Monoclinic CdMgZnS3 from first principles

CdMgZnS3 was built from CdZn2S3 (Cc) by replacing 50% of the Zn by Mg in an ordered pattern.

r2SCAN: meta-GGA DFT (our DFT code), gave the structure
HSE06: hybrid DFT (our DFT code), at the r2SCAN geometry
PBEsol: plane-wave DFT (our DFT code), relaxed for itself

Computing times, on virtual CPUs of a shared Intel Xeon server
Method | k-points | One run
r2SCAN (our DFT code) | 4×4×4 | 4.1 min on 2 CPUs
PBEsol (our DFT code) | 4×4×4 | 2.5 min on 1 CPU
OFR2 (VASP) | 4×4×4 | not given
r2SCAN+D3(BJ)-ATM (our DFT code) | 4×4×4 | 4.4 min on 1 CPU
HISS (our DFT code) | 3×3×2 | 6.7 min on 1 CPU
HSE06 (our DFT code) | 3×3×2 | 5.8 min on 1 CPU
One run is the wall time to compute the 12-atom cell from scratch, at fixed geometry with those k-points, plus any analysis of its bands, orbitals and charges, which differs between methods.

The formation energy's elemental references include the S8 molecule.

data_CdMgZnS3
_symmetry_space_group_name_H-M 'Cc'
_symmetry_Int_Tables_number 9
_cell_length_a 6.894
_cell_length_b 12
_cell_length_c 6.865
_cell_angle_alpha 90
_cell_angle_beta 108.79
_cell_angle_gamma 90
loop_
_atom_site_label
_atom_site_fract_x
_atom_site_fract_y
_atom_site_fract_z
S1 0.3898 0.0775 0.1366
S2 0.3723 0.2374 0.6215
S3 0.3574 0.4105 0.1091
Zn1 0.4996 0.0805 0.4993
Mg1 0.4994 0.2455 0.9967
Cd1 0.0002 0.0857 0.9991

At 0 K, r2SCAN finds no imaginary vibration at the zone centre. Its r2SCAN energy of mixing from CdZn2S3 and CdMg2S3 in the Cc structure is +4 meV/atom.

Property | r2SCAN | HSE06 | PBEsol
Band gap (eV) | 2.61 | 3.18 | 2.01
Formation energy (eV/atom) | −1.155 | n/a | −0.958
Volume per atom (Å³) | 22.40 | n/a | 22.02
Mean static permittivity | 7.9 | n/a | 8.4
Bulk modulus (GPa) | n/a | n/a | 65
Harmonic-mean electron mass (m_e) | 0.218 | n/a | 0.187

In r2SCAN the gap is direct; the valence edge is mainly S p; the conduction edge is mainly S s and Cd s.